Relaxed structures: B2AsSb

A uniaxial stress strained B2AsSb along [001]. Positive strain is tensile. The atoms and the rest of the lattice relaxed, so that the only stress is the imposed one.

B2AsSb (P-4m2), relaxed in PBEsol+D3 (SIESTA):
{"group": "P-4m2", "cell": {"a": 3.544, "c": 5.03}, "sites": [["As", "1c", 0.5, 0.5, 0.5], ["B", "2g", 0, 0.5, 0.7304], ["Sb", "1a", 0, 0, 0]]}

B2AsSb (P-4m2), -0.75% uniaxial strain along [001], relaxed in r2SCAN (VASP):
{"group": "P-4m2", "cell": {"a": 3.555, "c": 5.006}, "sites": [["As", "1c", 0.5, 0.5, 0.5], ["B", "2g", 0, 0.5, 0.7296], ["Sb", "1a", 0, 0, 0]]}

B2AsSb (P-4m2), -0.75% uniaxial strain along [001], relaxed in PBEsol (Quantum ESPRESSO):
{"group": "P-4m2", "cell": {"a": 3.542, "c": 4.984}, "sites": [["As", "1c", 0.5, 0.5, 0.5], ["B", "2g", 0, 0.5, 0.73], ["Sb", "1a", 0, 0, 0]]}

B2AsSb (P-4m2), -0.75% uniaxial strain along [001], relaxed in PBEsol+D3 (SIESTA):
{"group": "P-4m2", "cell": {"a": 3.55, "c": 4.993}, "sites": [["As", "1c", 0.5, 0.5, 0.5], ["B", "2g", 0, 0.5, 0.7304], ["Sb", "1a", 0, 0, 0]]}

B2AsSb (P-4m2), -1.5% uniaxial strain along [001], relaxed in r2SCAN (VASP):
{"group": "P-4m2", "cell": {"a": 3.561, "c": 4.968}, "sites": [["As", "1c", 0.5, 0.5, 0.5], ["B", "2g", 0, 0.5, 0.7296], ["Sb", "1a", 0, 0, 0]]}

B2AsSb (P-4m2), -1.5% uniaxial strain along [001], relaxed in PBEsol (Quantum ESPRESSO):
{"group": "P-4m2", "cell": {"a": 3.548, "c": 4.946}, "sites": [["As", "1c", 0.5, 0.5, 0.5], ["B", "2g", 0, 0.5, 0.73], ["Sb", "1a", 0, 0, 0]]}

B2AsSb (P-4m2), -1.5% uniaxial strain along [001], relaxed in PBEsol+D3 (SIESTA):
{"group": "P-4m2", "cell": {"a": 3.557, "c": 4.955}, "sites": [["As", "1c", 0.5, 0.5, 0.5], ["B", "2g", 0, 0.5, 0.7304], ["Sb", "1a", 0, 0, 0]]}

B2AsSb (P-4m2), -2.25% uniaxial strain along [001], relaxed in r2SCAN (VASP):
{"group": "P-4m2", "cell": {"a": 3.567, "c": 4.93}, "sites": [["As", "1c", 0.5, 0.5, 0.5], ["B", "2g", 0, 0.5, 0.7295], ["Sb", "1a", 0, 0, 0]]}

B2AsSb (P-4m2), -2.25% uniaxial strain along [001], relaxed in PBEsol (Quantum ESPRESSO):
{"group": "P-4m2", "cell": {"a": 3.555, "c": 4.908}, "sites": [["As", "1c", 0.5, 0.5, 0.5], ["B", "2g", 0, 0.5, 0.7299], ["Sb", "1a", 0, 0, 0]]}

B2AsSb (P-4m2), -2.25% uniaxial strain along [001], relaxed in PBEsol+D3 (SIESTA):
{"group": "P-4m2", "cell": {"a": 3.563, "c": 4.917}, "sites": [["As", "1c", 0.5, 0.5, 0.5], ["B", "2g", 0, 0.5, 0.7304], ["Sb", "1a", 0, 0, 0]]}

B2AsSb (P-4m2), -2.25% uniaxial strain along [001], other dimensions held, relaxed in r2SCAN (VASP):
{"group": "P-4m2", "cell": {"a": 3.549, "c": 4.93}, "sites": [["As", "1c", 0.5, 0.5, 0.5], ["B", "2g", 0, 0.5, 0.7293], ["Sb", "1a", 0, 0, 0]]}

B2AsSb (P-4m2), -2.25% uniaxial strain along [001], other dimensions held, relaxed in PBEsol (Quantum ESPRESSO):
{"group": "P-4m2", "cell": {"a": 3.535, "c": 4.908}, "sites": [["As", "1c", 0.5, 0.5, 0.5], ["B", "2g", 0, 0.5, 0.7297], ["Sb", "1a", 0, 0, 0]]}

B2AsSb (P-4m2), -2.25% uniaxial strain along [001], other dimensions held, relaxed in PBEsol+D3 (SIESTA):
{"group": "P-4m2", "cell": {"a": 3.544, "c": 4.917}, "sites": [["As", "1c", 0.5, 0.5, 0.5], ["B", "2g", 0, 0.5, 0.7302], ["Sb", "1a", 0, 0, 0]]}
